Relaxed structures: FeNbSe4

Biaxial strain was applied to FeNbSe4 in the (0001) plane. Positive strain is tensile. The atoms and the rest of the lattice relaxed, so that the only stress is the imposed one.

FeNbSe4 (P-6m2), -2.4% biaxial strain in the (0001) plane, spin-polarized, relaxed in rev-vdW-DF2 (VASP):
{"group": "P-6m2", "cell": {"a": 3.31, "c": 12.405}, "sites": [["Fe", "1b", 0, 0, 0.5], ["Nb", "1e", "2/3", "1/3", 0], ["Se", "2g", 0, 0, 0.1397], ["Se", "2i", "2/3", "1/3", 0.3817]]}

FeNbSe4 (P-6m2), -1.2% biaxial strain in the (0001) plane, spin-polarized, relaxed in rev-vdW-DF2 (VASP):
{"group": "P-6m2", "cell": {"a": 3.351, "c": 12.303}, "sites": [["Fe", "1b", 0, 0, 0.5], ["Nb", "1e", "2/3", "1/3", 0], ["Se", "2g", 0, 0, 0.1396], ["Se", "2i", "2/3", "1/3", 0.3823]]}

FeNbSe4 (P-6m2), +1.2% biaxial strain in the (0001) plane, spin-polarized, relaxed in rev-vdW-DF2 (VASP):
{"group": "P-6m2", "cell": {"a": 3.432, "c": 12.151}, "sites": [["Fe", "1b", 0, 0, 0.5], ["Nb", "1e", "2/3", "1/3", 0], ["Se", "2g", 0, 0, 0.1389], ["Se", "2i", "2/3", "1/3", 0.3834]]}

FeNbSe4 (P-6m2), +2.4% biaxial strain in the (0001) plane, spin-polarized, relaxed in rev-vdW-DF2 (VASP):
{"group": "P-6m2", "cell": {"a": 3.473, "c": 12.089}, "sites": [["Fe", "1b", 0, 0, 0.5], ["Nb", "1e", "2/3", "1/3", 0], ["Se", "2g", 0, 0, 0.1384], ["Se", "2i", "2/3", "1/3", 0.384]]}

FeNbSe4 (P-6m2), +2.4% biaxial strain in the (0001) plane, other dimensions held, spin-polarized, relaxed in rev-vdW-DF2 (VASP):
{"group": "P-6m2", "cell": {"a": 3.473, "c": 12.223}, "sites": [["Fe", "1b", 0, 0, 0.5], ["Nb", "1e", "2/3", "1/3", 0], ["Se", "2g", 0, 0, 0.1371], ["Se", "2i", "2/3", "1/3", 0.3851]]}
